Relaxed structures: Mo4S3Te5

In Mo4S3Te5, one S atom in 6 (site 3 of 3) was replaced by Se or Br. All runs used one cell of 24 atoms, in which the atoms and the lattice relaxed.

Mo4S3Te5 (Pm), relaxed in rev-vdW-DF2 (VASP):
{"group": "Pm", "cell": {"a": 5.854, "b": 3.394, "c": 13.746, "beta": 92.24}, "sites": [["Mo", "1a", 0.3272, 0, 0.2434], ["Mo", "1a", 0.6998, 0, 0.7504], ["Mo", "1b", 0.1647, 0.5, 0.7517], ["Mo", "1b", 0.8069, 0.5, 0.2435], ["S", "1a", 0.6415, 0, 0.1366], ["S", "1b", 0.8379, 0.5, 0.639], ["S", "1b", 0.856, 0.5, 0.8621], ["Te", "1a", 0.338, 0, 0.6183], ["Te", "1a", 0.3656, 0, 0.885], ["Te", "1a", 0.666, 0, 0.385], ["Te", "1b", 0.1357, 0.5, 0.1081], ["Te", "1b", 0.1607, 0.5, 0.3768]]}

Se substituting for S (site 3 of 3) in Mo4S3Te5 (Pm), 1 in 6, relaxed in rev-vdW-DF2 (VASP):
24
Lattice="-5.8751 3.4029 -0.0925 5.8751 3.4029 0.0925 -0.2398 -3.4029 -13.7593" pbc="T T T"
Te -1.044 -1.703 -12.261
Te -1.044 1.703 -12.261
Se -4.008 0 -12.089
S 1.874 0 -11.828
Mo 0.922 -1.676 -10.375
Mo -2.1 0 -10.424
Mo 0.922 1.676 -10.375
Mo 3.751 0 -10.329
Te -1.102 1.703 -8.571
Te 4.773 1.7 -8.479
Te 1.807 3.403 -8.458
Te 1.81 0 -8.412
Te -2.074 0 -5.278
Te -2.068 3.403 -5.274
S -4.998 1.703 -5.042
S 0.877 1.7 -4.949
Mo -4.154 3.403 -3.497
Mo -1.004 1.698 -3.435
Mo 1.718 3.403 -3.406
Mo -1.004 5.108 -3.435
S 0.84 1.7 -1.884
S 0.84 5.106 -1.884
Te -2.136 3.403 -1.632
Te 3.727 3.403 -1.532

Br substituting for S (site 3 of 3) in Mo4S3Te5 (Pm), 1 in 6, relaxed in rev-vdW-DF2 (VASP):
24
Lattice="-5.8811 3.3999 -0.0742 5.8811 3.3999 0.0742 -0.1953 -3.3999 -13.716" pbc="T T T"
Te -1.038 -1.703 -12.211
Te -1.038 1.703 -12.211
Br -4.016 0 -12.118
S 1.901 0 -11.836
Mo -2.094 0 -10.375
Mo 0.959 -1.624 -10.341
Mo 3.741 0 -10.297
Mo 0.959 1.624 -10.341
Te -1.078 1.694 -8.528
Te 4.803 1.706 -8.454
Te 1.818 3.4 -8.425
Te 1.824 0 -8.339
Te -2.057 0 -5.259
Te -2.046 3.4 -5.253
S -4.976 1.701 -5.023
S 0.905 1.699 -4.948
Mo -4.139 3.4 -3.475
Mo -0.963 1.693 -3.423
Mo 1.74 3.4 -3.399
Mo -0.963 5.107 -3.423
S 0.875 1.697 -1.869
S 0.875 5.103 -1.869
Te -2.101 3.4 -1.632
Te 3.765 3.4 -1.541
